Crystal record: Cr3Rh4 (C2/m)

The starting structure is a calculated one from the Alexandria database (agm005534356).

The DFT code relaxed the cell in PBEsol, with the DFT code's soft PAW datasets, plane waves to 420 eV, Gaussian smearing of 0.1 eV. A copy was also relaxed with the machine-learned potential MACE-MPA-0, r2SCAN and the hybrid HSE06.

Computing times, on virtual CPUs of a shared Intel Xeon server
Method | k-points | One run
PBEsol | 12×12×7 | 41 s on 6 CPUs
r2SCAN | 12×12×7 | 69 s on 2 CPUs
HSE06 | 11×11×7 | 85 s on 12 CPUs
HISS | 11×11×7 | 1.9 min on 12 CPUs
MACE-MPA-0 | n/a | under 1 s on 1 CPU
PBEsol+DMFT (w2dynamics) | 10×10×6 | not given
One run is the wall time to compute the 7-atom cell from scratch, at fixed geometry with those k-points, plus any analysis of its bands, orbitals and charges, which differs between methods. DMFT's k-points and times are for primitive cells, which can have fewer atoms, and one run covers its bands and all the iterations of its loop.

The properties listed below are for a state with no moment on Cr. HSE06 tends to make a metal's bands too wide and its moments too large, so a GGA is often nearer to measurement. The density of states is a broadened average over interpolated bands, and can be 20% or more from the value at the Fermi level itself.

The crystal is monoclinic, C2/m (No. 12), with a = 8.324 Å, b = 3.655 Å, c = 5.870 Å, β = 97.7°. Its sites are Cr 2a (0, 0, 0), 4i (0.709, 0, 0.146); Rh 4i (0.143, 0, 0.416), 4i (0.423, 0, 0.260).

Property | PBEsol | MACE-MPA-0 | r2SCAN | HSE06
Formation energy (eV/atom) | −0.018 | −0.021 | 0.116 | 0.487
Bulk modulus (GPa) | 277 | 183 | 266 | n/a
Density of states within 0.4 eV of E_F (states/eV per atom) | 1.20 | n/a | 1.14 | 0.74
Shear modulus (GPa) | 127 | 100 | 116 | n/a

At 0 K, PBEsol finds no imaginary vibration at the zone centre.